Ag7Cu2Sn3 (P3m1)

The starting structure is that of Ag3Sn (P-6m2), with 2/9 of the Ag replaced by Cu in one ordered arrangement.

Method
We optimised the atoms and lattice with plane-wave PBEsol in VASP, keeping the symmetry. For comparison we relaxed it with the machine-learned potential PET-OMat-S.

Computing times, on virtual CPUs of a shared Intel Xeon server
Method | k-points | One run
PBEsol (VASP) | 12×12×1 | 2.6 min on 2 CPUs
r2SCAN (VASP) | 12×12×1 | 50 min on 2 CPUs
PET-OMat-S | n/a | under 1 s on 1 CPU
One run is the wall time to compute the 12-atom cell from scratch, at fixed geometry with those k-points, plus any analysis of its bands, orbitals and charges, which differs between methods.

A machine-learned potential finds that this structure, once disturbed, distorts and gains at least 29 meV per atom. The density of states is a broadened average over interpolated bands, and can be 20% or more from the value at the Fermi level itself.

Structure
The crystal is trigonal (P3m1). Its primitive cell in POSCAR format:
Ag7Cu2Sn3
1.0
3.0114 0 0
-1.5057 2.608 0
0 0 27.483
Cu Ag Sn
2 7 3
Direct
0 0 0.1652
0.6667 0.3333 0.7534
0.6667 0.3333 0.0922
0.6667 0.3333 0.2382
0 0 0.5033
0.6667 0.3333 0.4214
0.6667 0.3333 0.5853
0 0 0.8265
0.6667 0.3333 0.9088
0 0 0
0 0 0.3303
0 0 0.6756

Stability
At 0 K, PET-OMat-S finds it unstable, with imaginary vibration in a supercell of 48 atoms (down to 54i cm⁻¹). In PBEsol it is unstable against its elements.

Properties
Property | Method and value
Formation energy (eV/atom) | PBEsol gives 0.136, PET-OMat-S gives 0.121
Volume per atom (Å³) | PBEsol gives 17.99, PET-OMat-S gives 19.09
Bulk modulus (GPa) | PET-OMat-S gives 73
Density of states within 0.4 eV of E_F (states/eV per atom) | PBEsol gives 0.32

It has no band gap in PBEsol.